Crystal record: IrPtCu2 (P4mm)

This crystal was derived from IrNiCu2 (P4mm) by replacing Ni by Pt.

How was it computed?
Our DFT code relaxed the cell in r2SCAN, with our DFT code's soft PAW datasets, plane waves to 500 eV, Gaussian smearing of 0.1 eV. A copy was also relaxed with the hybrid HSE06 (our DFT code).

Computing times, on virtual CPUs of a shared AMD EPYC server
Method | k-points | One run
r2SCAN (our DFT code) | 14×14×5 | 55 s on 1 CPU
revTPSS (VASP) | 14×14×5 | not given
HSE06 (our DFT code) | 11×11×4 | 90 s on 2 CPUs
One run is the wall time to compute the 4-atom cell from scratch, at fixed geometry with those k-points, plus any analysis of its bands, orbitals and charges, which differs between methods.

The plasma energy is the unscreened one, from the bands' slopes on the Fermi surface, which was sampled on a fine grid of its own, and not on the k-mesh. It is not the plasmon's energy, which is shifted by transitions between bands. Among metals that have been measured, Drude fits to optical data mostly come within 10% of such values for simple and noble metals. They are up to about 40% lower for transition metals and their compounds, and lower still for strongly correlated ones. The mean over directions is a root mean square. Spin-orbit coupling can matter with Ir and Pt: in tests on metals with 5d elements, it lowered the plasma energy by 5% typically and 17% at most. The resistivity is only the part that phonons cause in a perfect, ordered crystal, by the Boltzmann equation with harmonic phonons and no thermal expansion. In tests, half of 74 compounds measured 1.1 to 2 times r2SCAN's value, or 1.2 to 2.1 times PBEsol's, in part from their defects. A quarter measured more, carbides often several times as much, and a few about a third less than was computed. Spin-orbit coupling is left out, and can matter with Ir or Pt: in tests with Ta, W, Re, Ir and Pt, leaving it out put the resistivity 4 to 36% low. The mean over directions is the inverse of the mean conductivity, and is near a polycrystal's value. HSE06 tends to make a metal's bands too wide and its moments too large, so a GGA is often nearer to measurement.

What does the calculation predict?
Property | r2SCAN | HSE06
Formation energy (eV/atom) | 0.046 | 0.046
Volume per atom (Å³) | 13.19 | 13.31
Resistivity from phonons at 300 K (mean over directions), in μΩ cm | 17.4 | n/a
Drude plasma energy (mean over directions), in eV | 5.59 | n/a

It has no band gap in r2SCAN, and the states at the Fermi level are mainly Ir d and Pt d. It has none in HSE06 either.

What is known of its stability?
At 0 K, r2SCAN finds no imaginary vibration in a supercell of 200 atoms. In r2SCAN it is unstable against its elements.

Where are the atoms?
data_IrPtCu2
_symmetry_space_group_name_H-M 'P4mm'
_symmetry_Int_Tables_number 99
_cell_length_a 2.714
_cell_length_b 2.714
_cell_length_c 7.162
_cell_angle_alpha 90
_cell_angle_beta 90
_cell_angle_gamma 90
loop_
_atom_site_label
_atom_site_fract_x
_atom_site_fract_y
_atom_site_fract_z
Pt1 0 0 0.9967
Cu1 0 0 0.5174
Cu2 0.5 0.5 0.7409
Ir1 0.5 0.5 0.2699